Relaxed structures: Ti8N5

In Ti8N5, one N atom in 10 (site 2 of 4) was replaced by C, O or F. All runs used one cell of 26 atoms, in which the atoms and the lattice relaxed.

C substituting for N (site 2 of 4) in Ti8N5 (P-4m2), 1 in 10, relaxed in r2SCAN (VASP):
{"group": "I-42m", "cell": {"a": 5.932, "c": 17.26}, "sites": [["C", "2a", 0, 0, 0], ["N", "2b", 0, 0, 0.5], ["N", "4d", 0, 0.5, 0.25], ["N", "4e", 0, 0, 0.2504], ["N", "8i", 0.2497, 0.2497, 0.374], ["Ti", "4e", 0, 0, 0.1227], ["Ti", "4e", 0, 0, 0.3779], ["Ti", "8h", 0, 0.5, 0.13], ["Ti", "8i", 0.2491, 0.2491, 0.4921], ["Ti", "8i", 0.2499, 0.2499, 0.2576]]}

C substituting for N (site 2 of 4) in Ti8N5 (P-4m2), 1 in 10, relaxed in PBEsol (VASP):
{"group": "I-42m", "cell": {"a": 5.89, "c": 17.106}, "sites": [["C", "2a", 0, 0, 0], ["N", "2b", 0, 0, 0.5], ["N", "4d", 0, 0.5, 0.25], ["N", "4e", 0, 0, 0.2504], ["N", "8i", 0.2498, 0.2498, 0.3745], ["Ti", "4e", 0, 0, 0.123], ["Ti", "4e", 0, 0, 0.3776], ["Ti", "8h", 0, 0.5, 0.1304], ["Ti", "8i", 0.2489, 0.2489, 0.4919], ["Ti", "8i", 0.25, 0.25, 0.258]]}

O substituting for N (site 2 of 4) in Ti8N5 (P-4m2), 1 in 10, relaxed in r2SCAN (VASP):
{"group": "I-42m", "cell": {"a": 5.928, "c": 17.136}, "sites": [["N", "2b", 0, 0, 0.5], ["N", "4d", 0, 0.5, 0.25], ["N", "4e", 0, 0, 0.2497], ["N", "8i", 0.2496, 0.2496, 0.8748], ["O", "2a", 0, 0, 0], ["Ti", "4e", 0, 0, 0.1239], ["Ti", "4e", 0, 0, 0.377], ["Ti", "8h", 0, 0.5, 0.1289], ["Ti", "8i", 0.2469, 0.2469, 0.4933], ["Ti", "8i", 0.25, 0.25, 0.7578]]}

O substituting for N (site 2 of 4) in Ti8N5 (P-4m2), 1 in 10, relaxed in PBEsol (VASP):
{"group": "I-42m", "cell": {"a": 5.885, "c": 16.985}, "sites": [["N", "2b", 0, 0, 0.5], ["N", "4d", 0, 0.5, 0.25], ["N", "4e", 0, 0, 0.2497], ["N", "8i", 0.2497, 0.2497, 0.8751], ["O", "2a", 0, 0, 0], ["Ti", "4e", 0, 0, 0.1241], ["Ti", "4e", 0, 0, 0.3768], ["Ti", "8h", 0, 0.5, 0.1293], ["Ti", "8i", 0.2471, 0.2471, 0.4931], ["Ti", "8i", 0.2499, 0.2499, 0.758]]}

F substituting for N (site 2 of 4) in Ti8N5 (P-4m2), 1 in 10, relaxed in r2SCAN (VASP):
{"group": "I-42m", "cell": {"a": 5.958, "c": 17.172}, "sites": [["F", "2a", 0, 0, 0], ["N", "2b", 0, 0, 0.5], ["N", "4d", 0, 0.5, 0.25], ["N", "4e", 0, 0, 0.25], ["N", "8i", 0.2481, 0.2481, 0.8751], ["Ti", "4e", 0, 0, 0.1301], ["Ti", "4e", 0, 0, 0.3745], ["Ti", "8h", 0, 0.5, 0.1289], ["Ti", "8i", 0.239, 0.239, 0.4932], ["Ti", "8i", 0.2499, 0.2499, 0.258]]}

F substituting for N (site 2 of 4) in Ti8N5 (P-4m2), 1 in 10, relaxed in PBEsol (VASP):
{"group": "I-42m", "cell": {"a": 5.914, "c": 17.021}, "sites": [["F", "2a", 0, 0, 0], ["N", "2b", 0, 0, 0.5], ["N", "4d", 0, 0.5, 0.25], ["N", "4e", 0, 0, 0.2501], ["N", "8i", 0.2483, 0.2483, 0.8754], ["Ti", "4e", 0, 0, 0.1302], ["Ti", "4e", 0, 0, 0.3745], ["Ti", "8h", 0, 0.5, 0.1293], ["Ti", "8i", 0.2391, 0.2391, 0.4932], ["Ti", "8i", 0.2499, 0.2499, 0.2582]]}
